Magnetic moments of YNi4Al8 (I4/mmm)

The starting structure is that of CeCu4Al8 (Immm), with Cu replaced by Ni, and Ce replaced by Y.

Method
VASP relaxed the atoms and the lattice in PBE, with PBE PAW potentials (Al, Ni_pv, Y_sv), a 520 eV cutoff, Gaussian smearing of 0.1 eV and 6×6×6 k-points along the computed cell's own vectors. The spins are collinear and spin–orbit coupling is left out, so no moment has an orbital part. An atom's moment is the part within a sphere round it, so the atoms' moments needn't add up to the cell's.

Computing times, on virtual CPUs of a shared server
Method | k-points | Work | Runs | Total CPU time
PBE (VASP) | 6×6×6 | 1 cell of 13 atoms, relaxed | 6 | 3.8 h
A total includes any relaxation, mostly from another method's geometry, and further runs for band edges, spin states, other properties or references, whose cells and meshes can differ.

The PBE formation energy is against the pure elements, each relaxed by the same method, and has no fitted corrections. In a test on known compounds, such values lay typically 0.05 eV per atom from measured enthalpies, and over 0.18 in one case of ten. It doesn't show whether the crystal is stable against other compounds.

Structure
The crystal is tetragonal, I4/mmm (No. 139), with a = 8.589 Å, c = 5.091 Å. These and the sites are of the conventional cell, and the computed one has 13 atoms.

Element | Site | Position | Spin moment in PBE (μB)
Al | 8i | 0, 0.3437, 0 | 0.00
Al | 8j | 0, 0.2221, 1/2 | 0.00
Ni | 8f | 1/4, 1/4, 1/4 | 0.00
Y | 2a | 0, 0, 0 | 0.00

Results
Net spin moment of the 13-atom cell: PBE gives 0.00 μB
Formation energy: PBE gives −0.596 eV/atom
Volume: PBE gives 14.45 Å³ per atom

In PBE the state given has no atom with a moment of 0.1 μB or more, and no gap or one of under 0.1 eV. Its spins started with sizes of 1.5 μB on Ni. The crystal was first relaxed from a start with parallel spins, and two other patterns of signs were then tried at that geometry. Both ended with much the same moments as the first. An order that wasn't tried may lie lower. The relaxation kept the symmetry of the atoms and their starting spins. Any distortions of under 0.02 Å were then averaged out. The crystal started in the space group Immm and ended in I4/mmm.